Computed properties of ScAlGe (C2/m)

The starting structure is a calculated one from the Alexandria database (agm002046553).

Method
Our DFT code relaxed the cell in r2SCAN, with our DFT code's soft PAW datasets, plane waves to 500 eV, Gaussian smearing of 0.1 eV. That geometry also served for the hybrid HSE12+SOC (our DFT code). A copy was also relaxed with PBEsol (our DFT code) and the machine-learned potential PET-OMAD-S.

Computing times, on virtual CPUs of a shared AMD EPYC server
Method | k-points | One run
r2SCAN (our DFT code) | 11×11×7 | 83 s on 1 CPU
r2SCAN (VASP) | 11×11×7 | not given
PBEsol (our DFT code) | 11×11×7 | 55 s on 1 CPU
r2SCAN (our DFT code, second run) | 11×11×7 | 2.7 min on 2 CPUs
HSE06 (our DFT code) | 10×10×7 | 64 s on 8 CPUs
HSE12+SOC (our DFT code) | 10×10×7 | 4.2 min on 16 CPUs
PET-OMAD-S | n/a | under 1 s on 1 CPU
One run is the wall time to compute the 6-atom cell from scratch, at fixed geometry with those k-points, plus any analysis of its bands, orbitals and charges, which differs between methods.

HSE12+SOC tends to make a metal's bands too wide and its moments too large, so a GGA is often nearer to measurement. HSE12 is a refit of the screened hybrid HSE06, with more exact exchange. The density of states is a broadened average over interpolated bands, and can be 20% or more from the value at the Fermi level itself.

Structure
The crystal is monoclinic (C2/m). Its primitive cell in POSCAR format:
ScAlGe
1.0
5.1031 -1.9747 -0.0016
5.1031 1.9747 -0.0016
-3.8966 0 5.372
Al Sc Ge
2 2 2
Direct
0.3461 0.3461 0.9148
0.6539 0.6539 0.0852
0.0737 0.0737 0.3309
0.9263 0.9263 0.6691
0.3468 0.3468 0.3092
0.6532 0.6532 0.6908

Properties
Formation energy (eV/atom): r2SCAN gives −0.574, PBEsol gives −0.583, PET-OMAD-S gives −0.569
Volume per atom (Å³): r2SCAN gives 18.04, PBEsol gives 17.72, PET-OMAD-S gives 17.68
Bulk modulus (GPa): PBEsol gives 91, PET-OMAD-S gives 88
Density of states at E_F (states/eV per atom): r2SCAN gives 0.36, PBEsol gives 0.40, HSE12+SOC gives 0.27
Shear modulus (GPa): PBEsol gives 52, PET-OMAD-S gives 46
Debye temperature from elasticity (K): PBEsol gives 432, PET-OMAD-S gives 407

It has no band gap in r2SCAN. It has none in HSE06 or HSE12+SOC either.

Experiment
A sample of this composition has been made, with a cell that fits Cmcm (quoted by Materials Cloud (n.d.)).

Stability
At 0 K, PBEsol finds no imaginary vibration at the zone centre.